Relaxed structures: NbCoSi

In NbCoSi, one Co atom in 16 was replaced by Fe or Ni. All runs used one cell of 48 atoms, in which the atoms and the lattice relaxed.

NbCoSi (F-43m), relaxed in r2SCAN+rVV10:
{"group": "F-43m", "cell": {"a": 5.588}, "sites": [["Co", "4d", 0.25, 0.25, 0.75], ["Nb", "4a", 0, 0, 0], ["Si", "4b", 0, 0, 0.5]]}

NbCoSi (F-43m), relaxed in HISS:
{"group": "F-43m", "cell": {"a": 5.545}, "sites": [["Co", "4d", 0.25, 0.25, 0.75], ["Nb", "4a", 0, 0, 0], ["Si", "4b", 0, 0, 0.5]]}

Fe substituting for Co in NbCoSi (F-43m), 1 in 16, spin-polarized, relaxed in r2SCAN:
{"group": "I-43m", "cell": {"a": 11.206}, "sites": [["Co", "6b", 0, 0, 0.5], ["Co", "24g", 0.0001, 0.2506, 0.7494], ["Fe", "2a", 0, 0, 0], ["Nb", "8c", 0.1257, 0.1257, 0.1257], ["Nb", "24g", 0.1251, 0.3747, 0.3747], ["Si", "8c", 0.1242, 0.1242, 0.8758], ["Si", "24g", 0.1246, 0.3753, 0.6247]]}

Fe substituting for Co in NbCoSi (F-43m), 1 in 16, spin-polarized, relaxed in PBEsol (doubtful):
{"group": "I-43m", "cell": {"a": 11.151}, "sites": [["Co", "6b", 0, 0, 0.5], ["Co", "24g", 0.0004, 0.2505, 0.7495], ["Fe", "2a", 0, 0, 0], ["Nb", "8c", 0.1248, 0.1248, 0.1248], ["Nb", "24g", 0.1251, 0.3749, 0.3749], ["Si", "8c", 0.1243, 0.1243, 0.8757], ["Si", "24g", 0.1249, 0.1249, 0.3749]]}

Ni substituting for Co in NbCoSi (F-43m), 1 in 16, spin-polarized, relaxed in r2SCAN:
{"group": "I-43m", "cell": {"a": 11.203}, "sites": [["Co", "6b", 0, 0, 0.5], ["Co", "24g", 0.0004, 0.2498, 0.2498], ["Nb", "8c", 0.1261, 0.1261, 0.1261], ["Nb", "24g", 0.1248, 0.3751, 0.3751], ["Ni", "2a", 0, 0, 0], ["Si", "8c", 0.1257, 0.1257, 0.8743], ["Si", "24g", 0.1246, 0.375, 0.625]]}

Ni substituting for Co in NbCoSi (F-43m), 1 in 16, spin-polarized, relaxed in PBEsol:
{"group": "I-43m", "cell": {"a": 11.153}, "sites": [["Co", "6b", 0, 0, 0.5], ["Co", "24g", 0.0004, 0.2498, 0.2498], ["Nb", "8c", 0.126, 0.126, 0.126], ["Nb", "24g", 0.1248, 0.3751, 0.3751], ["Ni", "2a", 0, 0, 0], ["Si", "8c", 0.1258, 0.1258, 0.8742], ["Si", "24g", 0.1246, 0.375, 0.625]]}

Ni substituting for Co in NbCoSi (F-43m), 1 in 16, spin-polarized, relaxed in r2SCAN+rVV10:
{"group": "I-43m", "cell": {"a": 11.181}, "sites": [["Co", "6b", 0, 0, 0.5], ["Co", "24g", 0.0004, 0.2498, 0.2498], ["Nb", "8c", 0.1261, 0.1261, 0.1261], ["Nb", "24g", 0.1248, 0.3751, 0.3751], ["Ni", "2a", 0, 0, 0], ["Si", "8c", 0.1257, 0.1257, 0.8743], ["Si", "24g", 0.1246, 0.375, 0.625]]}
